Relaxed structures: La6CoZn2

In La6CoZn2, one Zn atom in 6 was replaced by Al, Ga or Au. All runs used one cell of 27 atoms, in which the atoms and the lattice relaxed.

La6CoZn2 (P-62m), relaxed in HSE12s:
{"group": "P-62m", "cell": {"a": 8.963, "c": 3.808}, "sites": [["Co", "1a", 0, 0, 0], ["La", "3f", 0, 0.587, 0], ["La", "3g", 0, 0.2276, 0.5], ["Zn", "2d", "1/3", "2/3", 0.5]]}

Al substituting for Zn in La6CoZn2 (P-62m), 1 in 6, relaxed in r2SCAN:
{"group": "P-6", "cell": {"a": 8.825, "c": 11.367}, "sites": [["Al", "1a", 0, 0, 0], ["Co", "1f", "2/3", "1/3", 0.5], ["Co", "2i", "2/3", "1/3", 0.1662], ["La", "3j", 0.4307, 0.3273, 0], ["La", "3k", 0.0718, 0.3195, 0.5], ["La", "6l", 0.0813, 0.3435, 0.1682], ["La", "6l", 0.4368, 0.3344, 0.3334], ["Zn", "1c", "1/3", "2/3", 0], ["Zn", "2g", 0, 0, 0.3107], ["Zn", "2h", "1/3", "2/3", 0.3539]]}

Al substituting for Zn in La6CoZn2 (P-62m), 1 in 6, relaxed in PBEsol:
{"group": "P-6", "cell": {"a": 8.694, "c": 10.997}, "sites": [["Al", "1a", 0, 0, 0], ["Co", "1f", "2/3", "1/3", 0.5], ["Co", "2i", "2/3", "1/3", 0.1672], ["La", "3j", 0.4265, 0.3274, 0], ["La", "3k", 0.0684, 0.3146, 0.5], ["La", "6l", 0.0798, 0.3457, 0.1682], ["La", "6l", 0.4318, 0.3351, 0.3338], ["Zn", "1c", "1/3", "2/3", 0], ["Zn", "2g", 0, 0, 0.3043], ["Zn", "2h", "1/3", "2/3", 0.3599]]}

Al substituting for Zn in La6CoZn2 (P-62m), 1 in 6, relaxed in HSE06:
{"group": "P-6", "cell": {"a": 8.915, "c": 11.383}, "sites": [["Al", "1a", 0, 0, 0], ["Co", "1f", "2/3", "1/3", 0.5], ["Co", "2i", "2/3", "1/3", 0.1656], ["La", "3j", 0.4315, 0.3255, 0], ["La", "3k", 0.0738, 0.3221, 0.5], ["La", "6l", 0.0818, 0.3416, 0.1672], ["La", "6l", 0.439, 0.3339, 0.3332], ["Zn", "1c", "1/3", "2/3", 0], ["Zn", "2g", 0, 0, 0.3128], ["Zn", "2h", "1/3", "2/3", 0.3493]]}

Al substituting for Zn in La6CoZn2 (P-62m), 1 in 6, relaxed in HSE12s:
{"group": "P-6", "cell": {"a": 8.97, "c": 11.402}, "sites": [["Al", "1a", 0, 0, 0], ["Co", "1f", "2/3", "1/3", 0.5], ["Co", "2i", "2/3", "1/3", 0.1649], ["La", "3j", 0.4315, 0.325, 0], ["La", "3k", 0.0752, 0.3226, 0.5], ["La", "6l", 0.082, 0.3405, 0.167], ["La", "6l", 0.4401, 0.3344, 0.3332], ["Zn", "1c", "1/3", "2/3", 0], ["Zn", "2g", 0, 0, 0.3139], ["Zn", "2h", "1/3", "2/3", 0.3478]]}

Ga substituting for Zn in La6CoZn2 (P-62m), 1 in 6, relaxed in r2SCAN:
{"group": "P-6", "cell": {"a": 8.78, "c": 11.463}, "sites": [["Co", "1f", "2/3", "1/3", 0.5], ["Co", "2i", "2/3", "1/3", 0.1658], ["Ga", "1a", 0, 0, 0], ["La", "3j", 0.4309, 0.3268, 0], ["La", "3k", 0.0767, 0.3291, 0.5], ["La", "6l", 0.0787, 0.3359, 0.1664], ["La", "6l", 0.4376, 0.3346, 0.3333], ["Zn", "1c", "1/3", "2/3", 0], ["Zn", "2g", 0, 0, 0.3259], ["Zn", "2h", "1/3", "2/3", 0.339]]}

Ga substituting for Zn in La6CoZn2 (P-62m), 1 in 6, relaxed in PBEsol:
{"group": "P-6", "cell": {"a": 8.662, "c": 11.044}, "sites": [["Co", "1f", "2/3", "1/3", 0.5], ["Co", "2i", "2/3", "1/3", 0.1663], ["Ga", "1a", 0, 0, 0], ["La", "3j", 0.4256, 0.3269, 0], ["La", "3k", 0.0723, 0.3235, 0.5], ["La", "6l", 0.0775, 0.3385, 0.1663], ["La", "6l", 0.4323, 0.3351, 0.3334], ["Zn", "1c", "1/3", "2/3", 0], ["Zn", "2g", 0, 0, 0.3187], ["Zn", "2h", "1/3", "2/3", 0.3465]]}

Ga substituting for Zn in La6CoZn2 (P-62m), 1 in 6, relaxed in HSE06:
{"group": "P-6", "cell": {"a": 8.881, "c": 11.436}, "sites": [["Co", "1f", "2/3", "1/3", 0.5], ["Co", "2i", "2/3", "1/3", 0.1649], ["Ga", "1a", 0, 0, 0], ["La", "3j", 0.4317, 0.3257, 0], ["La", "3k", 0.0776, 0.3294, 0.5], ["La", "6l", 0.0796, 0.3352, 0.166], ["La", "6l", 0.4398, 0.3344, 0.333], ["Zn", "1c", "1/3", "2/3", 0], ["Zn", "2g", 0, 0, 0.325], ["Zn", "2h", "1/3", "2/3", 0.3381]]}

Ga substituting for Zn in La6CoZn2 (P-62m), 1 in 6, relaxed in HSE12s:
{"group": "P-6", "cell": {"a": 8.942, "c": 11.445}, "sites": [["Co", "1f", "2/3", "1/3", 0.5], ["Co", "2i", "2/3", "1/3", 0.1639], ["Ga", "1a", 0, 0, 0], ["La", "3j", 0.4316, 0.3256, 0], ["La", "3k", 0.0787, 0.3296, 0.5], ["La", "6l", 0.0802, 0.3347, 0.166], ["La", "6l", 0.4405, 0.3344, 0.333], ["Zn", "1c", "1/3", "2/3", 0], ["Zn", "2g", 0, 0, 0.3254], ["Zn", "2h", "1/3", "2/3", 0.3374]]}

Au substituting for Zn in La6CoZn2 (P-62m), 1 in 6, relaxed in r2SCAN:
{"group": "P-6", "cell": {"a": 8.763, "c": 11.52}, "sites": [["Au", "1a", 0, 0, 0], ["Co", "1f", "2/3", "1/3", 0.5], ["Co", "2i", "2/3", "1/3", 0.1716], ["La", "3j", 0.4447, 0.3393, 0], ["La", "3k", 0.0833, 0.3422, 0.5], ["La", "6l", 0.075, 0.3243, 0.1632], ["La", "6l", 0.4345, 0.3346, 0.3372], ["Zn", "1c", "1/3", "2/3", 0], ["Zn", "2g", 0, 0, 0.35], ["Zn", "2h", "1/3", "2/3", 0.3192]]}

Au substituting for Zn in La6CoZn2 (P-62m), 1 in 6, relaxed in PBEsol:
{"group": "P-6", "cell": {"a": 8.65, "c": 11.103}, "sites": [["Au", "1a", 0, 0, 0], ["Co", "1f", "2/3", "1/3", 0.5], ["Co", "2i", "2/3", "1/3", 0.1695], ["La", "3j", 0.4385, 0.3415, 0], ["La", "3k", 0.0835, 0.3482, 0.5], ["La", "6l", 0.0722, 0.3218, 0.1661], ["La", "6l", 0.4299, 0.3327, 0.3357], ["Zn", "1c", "1/3", "2/3", 0], ["Zn", "2g", 0, 0, 0.3584], ["Zn", "2h", "1/3", "2/3", 0.3131]]}

Au substituting for Zn in La6CoZn2 (P-62m), 1 in 6, relaxed in HSE06:
{"group": "P-6", "cell": {"a": 8.879, "c": 11.479}, "sites": [["Au", "1a", 0, 0, 0], ["Co", "1f", "2/3", "1/3", 0.5], ["Co", "2i", "2/3", "1/3", 0.1707], ["La", "3j", 0.4462, 0.3392, 0], ["La", "3k", 0.0842, 0.3427, 0.5], ["La", "6l", 0.0761, 0.3228, 0.163], ["La", "6l", 0.4372, 0.3344, 0.3369], ["Zn", "1c", "1/3", "2/3", 0], ["Zn", "2g", 0, 0, 0.3523], ["Zn", "2h", "1/3", "2/3", 0.3186]]}

Au substituting for Zn in La6CoZn2 (P-62m), 1 in 6, relaxed in HSE12s:
{"group": "P-6", "cell": {"a": 8.944, "c": 11.47}, "sites": [["Au", "1a", 0, 0, 0], ["Co", "1f", "2/3", "1/3", 0.5], ["Co", "2i", "2/3", "1/3", 0.1706], ["La", "3j", 0.4464, 0.3392, 0], ["La", "3k", 0.0852, 0.3436, 0.5], ["La", "6l", 0.0765, 0.322, 0.1633], ["La", "6l", 0.4378, 0.3342, 0.3364], ["Zn", "1c", "1/3", "2/3", 0], ["Zn", "2g", 0, 0, 0.3534], ["Zn", "2h", "1/3", "2/3", 0.3173]]}
